Relaxed structures: GaAl5P3As3

One point defect at a time was put into GaAl5P3As3: Al vacancy (site 1 of 5); P vacancy (site 2 of 3); As vacancy (site 1 of 3). The perfect cell has 24 atoms. Its lattice was held, and the atoms relaxed.

GaAl5P3As3 (Pmm2), relaxed in PBEsol (VASP):
{"group": "Pmm2", "cell": {"a": 3.941, "b": 3.941, "c": 16.695}, "sites": [["Al", "1a", 0, 0, 0.6631], ["Al", "1a", 0, 0, 0.997], ["Al", "1d", 0.5, 0.5, 0.1703], ["Al", "1d", 0.5, 0.5, 0.5027], ["Al", "1d", 0.5, 0.5, 0.8239], ["As", "1b", 0, 0.5, 0.2567], ["As", "1b", 0, 0.5, 0.9105], ["As", "1c", 0.5, 0, 0.0837], ["Ga", "1a", 0, 0, 0.3428], ["P", "1b", 0, 0.5, 0.5829], ["P", "1c", 0.5, 0, 0.4228], ["P", "1c", 0.5, 0, 0.7435]]}

A neutral Al vacancy (site 1 of 5) in GaAl5P3As3 (Pmm2), 24-atom cell, spin-polarized, relaxed in PBEsol (VASP):
23
Lattice="-3.9411 -3.941 0 3.9411 -3.941 0 0 -3.941 16.6951" pbc="T T T"
Al 0 -7.882 0.049
As -1.856 -3.941 1.347
As 1.856 -3.941 1.347
Al -1.971 -5.912 2.823
Al 1.971 -5.912 2.823
P 0 -5.921 4.213
P 0 -1.961 4.213
Al 0 -7.882 5.575
Al 0 -3.941 5.565
P -1.968 -3.941 6.941
P 1.968 -3.941 6.941
Al -1.971 -5.912 8.3
Al 1.971 -5.912 8.3
P 0 -9.847 9.663
P 0 -5.917 9.663
Ga 0 -7.882 11.034
Ga 0 -3.941 11.008
As -1.987 -7.882 12.479
As 1.987 -7.882 12.479
Al -1.971 -5.912 13.977
Al 1.971 -5.912 13.977
As 0 -9.733 15.437
As 0 -6.031 15.437

A neutral P vacancy (site 2 of 3) in GaAl5P3As3 (Pmm2), 24-atom cell, relaxed in PBEsol (VASP):
23
Lattice="-3.9411 -3.941 0 3.9411 -3.941 0 0 -3.941 16.6951" pbc="T T T"
Al -0.035 -3.939 0.118
Al 3.906 -3.939 0.081
As -2.041 -3.939 1.586
As 1.937 -3.939 1.583
Al -2.096 -5.911 3.059
Al 1.845 -5.907 3.059
P -0.137 -5.765 4.459
P -0.137 -2.112 4.459
Al -0.567 -7.88 5.326
Al -0.488 -3.939 6.206
P 1.804 -3.939 7.011
Al 2.199 -6.013 8.125
Al -1.742 -5.805 8.125
P 0.207 -9.796 9.513
P 0.207 -5.963 9.513
Ga 0.17 -3.939 10.838
Ga 0.11 -7.88 10.934
As 2.115 -7.88 12.347
As -1.873 -7.88 12.382
Al -1.917 -5.895 13.836
Al 2.025 -5.923 13.836
As 0.036 -9.837 15.322
As 0.036 -5.922 15.322

A neutral As vacancy (site 1 of 3) in GaAl5P3As3 (Pmm2), 24-atom cell, relaxed in PBEsol (VASP):
23
Lattice="-3.9411 -3.941 0 3.9411 -3.941 0 0 -3.941 16.6951" pbc="T T T"
Al -0.196 -4.221 0.273
Al 0.179 -0.28 0.273
As 1.962 -3.822 1.432
Al -1.979 -5.424 2.34
Al 1.962 -5.4 3.226
P -0.159 -5.788 4.098
P 0.142 -1.847 4.098
Al -0.017 -7.773 5.504
Al 0 -3.832 5.504
P -1.979 -3.879 6.869
P 1.962 -3.914 6.884
Al -1.979 -5.881 8.248
Al 1.962 -5.89 8.277
P 0.001 -9.886 9.63
P -0.017 -5.945 9.63
Ga -0.028 -7.935 11.008
Ga 0.011 -3.994 11.008
As -1.979 -8.014 12.512
As 1.962 -7.977 12.451
Al -1.979 -6.004 13.928
Al 1.962 -6.091 14.01
As 0.041 -10.103 15.459
As -0.057 -6.162 15.459
